CaPdO3 (P63/mmc)

This crystal was derived from BaNiO3 (P63/mmc) by replacing Ni by Pd, then replacing Ba by Ca.

Method
Our DFT code relaxed the cell in HSE06, with our DFT code's soft PAW datasets, plane waves to 420 eV, Gaussian smearing of 0.02 eV. A copy was also relaxed with r2SCAN (our DFT code), the machine-learned potential SevenNet-0 and SCAN (VASP).

Computing times, on virtual CPUs of a shared AMD EPYC server
Method | k-points | One run
HSE06 (our DFT code) | 5×5×5 | 67 s on 2 CPUs
r2SCAN (our DFT code) | 5×5×5 | 25 s on 1 CPU
SCAN (VASP) | 5×5×5 | not given
DD-r2SCANH (VASP) | 3×3×3 | not given
SevenNet-0 | n/a | under 1 s on 1 CPU
PBEsol+DMFT (w2dynamics) | 8×8×8 | not given
One run is the wall time to compute the 10-atom cell from scratch, at fixed geometry with those k-points, plus any analysis of its bands, orbitals and charges, which differs between methods. One run of DD-r2SCANH (VASP) leaves out the run for its permittivity. DMFT's k-points and times are for primitive cells, which can have fewer atoms, and one run covers its bands and all the iterations of its loop.

A machine-learned potential finds that this structure, once disturbed, distorts and gains at least 118 meV per atom.

Structure
The crystal is hexagonal, P63/mmc (No. 194), with a = 5.268 Å, c = 5.267 Å. Its sites are O 6h (0.3240, 0.1620, 1/4); Pd 2a (0, 0, 0); Ca 2c (1/3, 2/3, 1/4).

Properties
Property | HSE06 | r2SCAN | SevenNet-0 | SCAN
Band gap (eV) | 3.07 | 1.58 | n/a | 1.65
Formation energy (eV/atom) | −1.261 | −1.454 | −1.243 | −1.560
Volume per atom (Å³) | 12.66 | 12.65 | 12.83 | 12.58
Harmonic-mean electron mass (m_e) | 0.874 | 0.921 | n/a | 0.916
Harmonic-mean hole mass (m_e) | 2.10 | 2.03 | n/a | 2.04
Highest TO phonon at Γ (cm⁻¹) | n/a | n/a | 651 | n/a

In HSE06 the gap is indirect. Dynamical mean-field theory (PBEsol+DMFT in w2dynamics; U = 5.2 eV and J = 0.7 eV on Pd d; a static U of 8 eV on O p) describes the paramagnet at 600 K. Such results depend on U and J, and a gap is typically 0.6 eV off. The paramagnet is an insulator, whose states are 41% Pd d just below the gap and 49% just above. It has a gap of about 2.4 eV and no large unscreened d moment.

Stability
At 0 K, BEEF-vdW in the program VASP finds it unstable, with imaginary vibration at the zone centre (down to 186i cm⁻¹).